Ag2ZnSiS3Se (Cm)

This crystal was built from Ag2CdSiS3Se (Cm) by replacing Cd by Zn.

Method
The geometry is from HSE06 (our DFT code, 420 eV cutoff) under symmetry constraints. Single-point runs followed with PBEsol+SOC (VASP). Values from r2SCAN (our DFT code) follow a separate relaxation.

Computing times, on virtual CPUs of a shared AMD EPYC server
Method | k-points | One run
HSE06 (our DFT code) | 3×3×3 | 92 s on 1 CPU
r2SCAN (our DFT code) | 5×5×5 | 1.8 min on 1 CPU
PBEsol+SOC (VASP) | 5×5×5 | not given
LAK (VASP) | 5×5×5 | not given
DSH (our DFT code) | 3×3×3 | 94 s on 1 CPU
One run is the wall time to compute the 8-atom cell from scratch, at fixed geometry with those k-points, plus any analysis of its bands, orbitals and charges, which differs between methods. One run of DSH (our DFT code) leaves out the run for its permittivity. Semilocal runs correct the energies, forces and stresses of HSE06 (our DFT code) for a coarse k-mesh, and a single run's time leaves them out.

The formation energy's elemental references include the S8 molecule. The HSE06 k-mesh is coarse, which can put its gap about 0.05 eV off.

Structure
data_Ag2ZnSiS3Se
_symmetry_space_group_name_H-M 'Cm'
_symmetry_Int_Tables_number 8
_cell_length_a 7.65
_cell_length_b 7.526
_cell_length_c 7.163
_cell_angle_alpha 90
_cell_angle_beta 122.07
_cell_angle_gamma 90
loop_
_atom_site_label
_atom_site_fract_x
_atom_site_fract_y
_atom_site_fract_z
Si1 0.0141 0 0.5155
S1 0.1385 0 0.3098
S2 0.1132 0.2303 0.7238
Se1 0.663 0 0.2879
Ag1 0.001 0.2313 0.0014
Zn1 0.505 0 0.5147

Zn has 3 S at 2.38 to 2.39 and 1 Se at 2.49 Å; Si has 3 S at 2.14 to 2.15 and 1 Se at 2.29 Å; Ag has 3 S at 2.55 to 2.56 and 1 Se at 2.67 Å.

Properties
Property | Method and value
Band gap (eV) | HSE06 gives 1.99, r2SCAN gives 1.37, PBEsol+SOC gives 0.79
Formation energy (eV/atom) | HSE06 gives −0.560, r2SCAN gives −0.557
Volume per atom (Å³) | HSE06 gives 21.84, r2SCAN gives 21.52
Harmonic-mean electron mass (m_e) | r2SCAN gives 0.205

In HSE06 the gap is indirect. HLE16 in the program VASP disagrees on the harmonic-mean electron mass, giving 0.301 m_e.

Stability
At 0 K, HSE06 finds no imaginary vibration at the zone centre.